Relaxed structures: La4InGa3O12

In La4InGa3O12, every Ga atom was replaced by Al or Sc. Each began in the structure of La4InGa3O12, and the atoms and the lattice relaxed within its symmetry.

La4InGa3O12 (P-1), relaxed in r2SCAN (VASP):
{"group": "P-1", "cell": {"a": 5.583, "b": 5.624, "c": 7.941, "alpha": 90.0, "beta": 89.82, "gamma": 89.95}, "sites": [["Ga", "1a", 0, 0, 0], ["Ga", "1e", 0.5, 0.5, 0], ["Ga", "1h", 0.5, 0.5, 0.5], ["In", "1b", 0, 0, 0.5], ["La", "2i", 0.0085, 0.4667, 0.7569], ["La", "2i", 0.4921, 0.9619, 0.7557], ["O", "2i", 0.0808, 0.9818, 0.2371], ["O", "2i", 0.2151, 0.6931, 0.5454], ["O", "2i", 0.2211, 0.7188, 0.9568], ["O", "2i", 0.2803, 0.2204, 0.9578], ["O", "2i", 0.309, 0.213, 0.5446], ["O", "2i", 0.4176, 0.4808, 0.2459]]}

La4Al3InO12 (P-1), relaxed in PBEsol (VASP):
{"group": "P-1", "cell": {"a": 5.439, "b": 5.482, "c": 7.77, "alpha": 90.06, "beta": 90.62, "gamma": 90.05}, "sites": [["Al", "1a", 0, 0, 0], ["Al", "1e", 0.5, 0.5, 0], ["Al", "1h", 0.5, 0.5, 0.5], ["In", "1b", 0, 0, 0.5], ["La", "2i", 0.0147, 0.5017, 0.2418], ["La", "2i", 0.4897, 0.9988, 0.7603], ["O", "2i", 0.0031, 0.9385, 0.7674], ["O", "2i", 0.2099, 0.3217, 0.5285], ["O", "2i", 0.2487, 0.7462, 0.0296], ["O", "2i", 0.2541, 0.2472, 0.9706], ["O", "2i", 0.3191, 0.7868, 0.4668], ["O", "2i", 0.4943, 0.4402, 0.2454]]}

La4Sc3InO12 (P-1), relaxed in r2SCAN (VASP):
{"group": "P-1", "cell": {"a": 5.695, "b": 5.845, "c": 8.147, "alpha": 89.97, "beta": 89.99, "gamma": 89.99}, "sites": [["In", "1b", 0, 0, 0.5], ["La", "2i", 0.0114, 0.5471, 0.7515], ["La", "2i", 0.4869, 0.0476, 0.752], ["O", "2i", 0.1047, 0.0368, 0.2454], ["O", "2i", 0.203, 0.3039, 0.5555], ["O", "2i", 0.2036, 0.2965, 0.946], ["O", "2i", 0.2967, 0.7963, 0.9469], ["O", "2i", 0.305, 0.7957, 0.557], ["O", "2i", 0.3979, 0.5362, 0.2495], ["Sc", "1a", 0, 0, 0], ["Sc", "1e", 0.5, 0.5, 0], ["Sc", "1h", 0.5, 0.5, 0.5]]}

La4Sc3InO12 (P-1), held on the lattice of La4InGa3O12, relaxed in r2SCAN (VASP):
{"group": "P-1", "cell": {"a": 5.582, "b": 5.625, "c": 7.94, "alpha": 89.99, "beta": 89.82, "gamma": 89.95}, "sites": [["In", "1b", 0, 0, 0.5], ["La", "2i", 0.009, 0.4566, 0.7519], ["La", "2i", 0.4893, 0.956, 0.7519], ["O", "2i", 0.1008, 0.9717, 0.2454], ["O", "2i", 0.2026, 0.6953, 0.5531], ["O", "2i", 0.204, 0.7034, 0.9484], ["O", "2i", 0.296, 0.2042, 0.9492], ["O", "2i", 0.3055, 0.203, 0.5541], ["O", "2i", 0.4021, 0.4722, 0.2497], ["Sc", "1a", 0, 0, 0], ["Sc", "1e", 0.5, 0.5, 0], ["Sc", "1h", 0.5, 0.5, 0.5]]}

La4Sc3InO12 (P-1), held on the lattice of La4InGa3O12, relaxed in PBEsol (VASP):
{"group": "P-1", "cell": {"a": 5.553, "b": 5.623, "c": 7.91, "alpha": 89.94, "beta": 89.79, "gamma": 89.93}, "sites": [["In", "1b", 0, 0, 0.5], ["La", "2i", 0.0098, 0.4542, 0.7522], ["La", "2i", 0.4882, 0.9536, 0.7522], ["O", "2i", 0.1029, 0.9694, 0.2447], ["O", "2i", 0.2026, 0.6945, 0.5544], ["O", "2i", 0.2035, 0.7031, 0.9475], ["O", "2i", 0.2965, 0.2039, 0.9485], ["O", "2i", 0.3065, 0.2034, 0.5556], ["O", "2i", 0.4006, 0.4702, 0.2497], ["Sc", "1a", 0, 0, 0], ["Sc", "1e", 0.5, 0.5, 0], ["Sc", "1h", 0.5, 0.5, 0.5]]}
